Relaxed structures: SrNi2Ga2

The outermost plane of Ni on both faces of a (001) film of SrNi2Ga2 was replaced by Rh, Pt or Au. The film has 15 atoms in its cell. They relaxed, at the in-plane lattice that an earlier step gave it.

A (001) film of SrNi2Ga2, about 9 Å thick (on the ordered crystal's own axes), relaxed in PBEsol:
15
Lattice="5.8799 0 0 -2.6677 4.9249 0 0 0 21.9732" pbc="T T F"
Ni -1.334 2.462 6.8
Sr 0 0 7.765
Ga 2.858 1.387 7.919
Ga 0.354 3.537 7.919
Ni -1.334 2.462 9.24
Ni 1.606 2.462 9.588
Sr 2.94 0 10.987
Ga -0.069 1.555 10.987
Ga 3.281 3.37 10.987
Ni 1.606 2.462 12.385
Ni 0 0 12.733
Ga 1.823 0.826 14.054
Ga 1.39 4.098 14.054
Sr -1.334 2.462 14.208
Ni 0 0 15.173

A (001) film of SrNi2Ga2, about 9 Å thick (on the ordered crystal's own axes), relaxed in r2SCAN:
15
Lattice="5.8799 0 0 -2.6677 4.9249 0 0 0 21.9732" pbc="T T F"
Ni -1.334 2.462 6.754
Sr 0 0 7.698
Ga 2.872 1.394 7.892
Ga 0.341 3.531 7.892
Ni -1.334 2.462 9.239
Ni 1.606 2.462 9.551
Sr 2.94 0 10.987
Ga -0.049 1.566 10.987
Ga 3.262 3.359 10.987
Ni 1.606 2.462 12.422
Ni 0 0 12.735
Ga 1.81 0.819 14.081
Ga 1.402 4.106 14.081
Sr -1.334 2.462 14.275
Ni 0 0 15.219

A (001) film of SrNi2Ga2, about 9 Å thick (on the ordered crystal's own axes), with Rh for the outermost Ni, relaxed in PBEsol:
15
Lattice="5.8799 0 0 -2.6677 4.9249 0 0 0 21.3737" pbc="T T F"
Rh -1.334 2.462 6.339
Sr 0 0 7.357
Ga 2.88 1.398 7.64
Ga 0.332 3.526 7.64
Ni -1.334 2.462 8.954
Ni 1.606 2.462 9.299
Sr 2.94 0 10.687
Ga -0.081 1.549 10.687
Ga 3.293 3.376 10.687
Ni 1.606 2.462 12.075
Ni 0 0 12.42
Ga 1.801 0.814 13.734
Ga 1.411 4.111 13.734
Sr -1.334 2.462 14.017
Rh 0 0 15.035

A (001) film of SrNi2Ga2, about 9 Å thick (on the ordered crystal's own axes), with Rh for the outermost Ni, relaxed in r2SCAN:
15
Lattice="5.8799 0 0 -2.6677 4.9249 0 0 0 21.3737" pbc="T T F"
Rh -1.334 2.462 6.278
Sr 0 0 7.295
Ga 2.899 1.406 7.613
Ga 0.313 3.519 7.613
Ni -1.334 2.462 8.955
Ni 1.606 2.462 9.261
Sr 2.94 0 10.687
Ga -0.06 1.56 10.687
Ga 3.273 3.365 10.687
Ni 1.606 2.462 12.113
Ni 0 0 12.419
Ga 1.784 0.802 13.76
Ga 1.428 4.123 13.76
Sr -1.334 2.462 14.079
Rh 0 0 15.095

A (001) film of SrNi2Ga2, about 9 Å thick (on the ordered crystal's own axes), with Pt for the outermost Ni, relaxed in PBEsol:
15
Lattice="5.8799 0 0 -2.6677 4.9249 0 0 0 21.3737" pbc="T T F"
Pt -1.334 2.462 6.323
Sr 0 0 7.395
Ga 2.842 1.376 7.64
Ga 0.37 3.549 7.64
Ni -1.334 2.462 8.958
Ni 1.606 2.462 9.296
Sr 2.94 0 10.687
Ga -0.078 1.55 10.687
Ga 3.29 3.375 10.687
Ni 1.606 2.462 12.078
Ni 0 0 12.415
Ga 1.841 0.834 13.733
Ga 1.371 4.091 13.733
Sr -1.334 2.462 13.979
Pt 0 0 15.05

A (001) film of SrNi2Ga2, about 9 Å thick (on the ordered crystal's own axes), with Pt for the outermost Ni, relaxed in r2SCAN:
15
Lattice="5.8799 0 0 -2.6677 4.9249 0 0 0 21.3737" pbc="T T F"
Pt -1.334 2.462 6.268
Sr 0 0 7.338
Ga 2.856 1.384 7.611
Ga 0.356 3.541 7.611
Ni -1.334 2.462 8.961
Ni 1.606 2.462 9.257
Sr 2.94 0 10.687
Ga -0.059 1.56 10.687
Ga 3.271 3.364 10.687
Ni 1.606 2.462 12.117
Ni 0 0 12.413
Ga 1.826 0.826 13.762
Ga 1.386 4.099 13.762
Sr -1.334 2.462 14.036
Pt 0 0 15.106

A (001) film of SrNi2Ga2, about 9 Å thick (on the ordered crystal's own axes), with Au for the outermost Ni, relaxed in PBEsol:
15
Lattice="5.8799 0 0 -2.6677 4.9249 0 0 0 21.3737" pbc="T T F"
Au -1.334 2.462 6.115
Sr 0 0 7.509
Ga 2.858 1.364 7.617
Ga 0.354 3.56 7.617
Ni -1.334 2.462 8.976
Ni 1.606 2.462 9.257
Sr 2.94 0 10.687
Ga -0.059 1.561 10.687
Ga 3.271 3.364 10.687
Ni 1.606 2.462 12.117
Ni 0 0 12.398
Ga 1.842 0.814 13.756
Ga 1.37 4.111 13.756
Sr -1.334 2.462 13.865
Au 0 0 15.259

A (001) film of SrNi2Ga2, about 9 Å thick (on the ordered crystal's own axes), with Au for the outermost Ni, relaxed in r2SCAN:
15
Lattice="5.8799 0 0 -2.6677 4.9249 0 0 0 21.3737" pbc="T T F"
Au -1.334 2.462 5.986
Sr 0 0 7.425
Ga 2.894 1.388 7.569
Ga 0.318 3.537 7.569
Ni -1.334 2.462 8.998
Ni 1.606 2.462 9.191
Sr 2.94 0 10.687
Ga -0.027 1.578 10.687
Ga 3.239 3.347 10.687
Ni 1.606 2.462 12.182
Ni 0 0 12.376
Ga 1.802 0.797 13.805
Ga 1.41 4.128 13.805
Sr -1.334 2.462 13.949
Au 0 0 15.388
